Crystal record: TaNb2AsO10 (Amm2)

This crystal was derived from TaNb2VO10 (Amm2; itself made from Ta2O5 by substitution) by replacing V by As.

How was it computed?
Our DFT code relaxed the cell in r2SCAN, with our DFT code's soft PAW datasets, plane waves to 500 eV, Gaussian smearing of 0.02 eV. That geometry also served for the hybrid HSE06 (VASP). A copy was also relaxed with PBE (our DFT code).

Computing times, on virtual CPUs of a shared Intel Xeon (Granite Rapids) server
Method | k-points | One run
r2SCAN (our DFT code) | 4×4×4 | 2.8 min on 1 CPU
r2SCAN (VASP) | 4×4×4 | not given
PBE (our DFT code) | 4×4×4 | 2.1 min on 1 CPU
r2SCAN (our DFT code, second run) | 4×4×4 | 61 s on 1 CPU
HSE06 (VASP) | 2×3×3 | not given
One run is the wall time to compute the 14-atom cell from scratch, at fixed geometry with those k-points, plus any analysis of its bands, orbitals and charges, which differs between methods.

Where are the atoms?
The crystal is orthorhombic (Amm2). Its primitive cell in fractional coordinates:
a, b, c = 6.969, 5.751, 5.751 Å; α, β, γ = 74.39°, 90°, 90°
O 0 0.0102 0.0102
O 0.7101 0.2005 0.2005
O 0.2899 0.2005 0.2005
O 0 0.108 0.5451
O 0 0.5451 0.108
O 0.5 0.481 0.481
O 0.2146 0.6829 0.6829
O 0.7854 0.6829 0.6829
O 0.5 0.5687 0.0239
O 0.5 0.0239 0.5687
As 0.5 0.2933 0.2933
Nb 0 0.2138 0.2138
Nb 0 0.7998 0.7998
Ta 0.5 0.6894 0.6894

Ta has 5 O at 1.86 to 1.99 Å; Nb has 5 O at 1.84 to 2.02 Å; As has 5 O at 1.69 to 1.89 Å.

What is known of its stability?
At 0 K, PBE finds almost no stiffness against one strain.

What does the calculation predict?
Property | Method and value
Band gap (eV) | r2SCAN gives 3.45, HSE06 gives 4.43, PBE gives 2.95
Formation energy (eV/atom) | r2SCAN gives −2.424, PBE gives −2.250
Volume per atom (Å³) | r2SCAN gives 15.86, PBE gives 16.33
Harmonic-mean electron mass (m_e) | PBE gives 2.623
Harmonic-mean hole mass (m_e) | r2SCAN gives 1.97
Highest TO phonon at Γ (cm⁻¹) | PBE gives 962

In r2SCAN the gap is indirect; the valence edge is mainly O p; the conduction edge is mainly Nb d.